Computed properties of In3B5As8 (Pm)

This crystal was built from Al3B5N8 (Pm; itself made from BN by substitution) by replacing N by As, then replacing Al by In.

How was it computed?
The DFT code relaxed the cell in PBEsol, with the DFT code's soft PAW datasets, plane waves to 420 eV, Gaussian smearing of 0.1 eV.

Computing times, on virtual CPUs of a shared Intel Xeon (Granite Rapids) server
Method | k-points | One run
PBEsol | 5×10×3 | 3.8 min on 2 CPUs
r2SCAN | 5×10×3 | 4.6 min on 2 CPUs
One run is the wall time to compute the 16-atom cell from scratch, at fixed geometry with those k-points, plus any analysis of its bands, orbitals and charges, which differs between methods.

A machine-learned potential finds that this structure, once disturbed, distorts and gains at least 45 meV per atom. The density of states is a broadened average over interpolated bands, and can be 20% or more from the value at the Fermi level itself.

Where are the atoms?
The crystal is monoclinic (Pm). Its primitive cell in extended XYZ format, in Å:
16
Lattice="6.3039 0 -0.2923 0 3.3293 0 -1.0397 0 13.4054" pbc="T T T"
B 0.027 0 4.937
B 0.516 0 8.894
B 2.703 1.665 1.703
B 0.856 1.665 12.01
B 3.672 1.665 8.531
As 0.999 1.665 0.578
As 1.835 0 5.817
As 1.585 1.665 8.196
As 0.194 0 11
As 3.811 0 1.244
As 5.267 1.665 5.125
As 4.748 0 7.75
As 2.878 1.665 12.382
In -0.053 0 2.592
In 3.866 0 10.461
In 2.907 1.665 3.977

What does the calculation predict?
Formation energy (eV/atom): PBEsol gives 0.277
Volume per atom (Å³): PBEsol gives 17.52
Density of states within 0.4 eV of E_F (states/eV per atom): PBEsol gives 0.26

It has no band gap in PBEsol. The machine-learned potential MACE-MPA-0 has no result, as it relaxes the parent to another structure.

What is known of its stability?
In PBEsol it is unstable against its elements.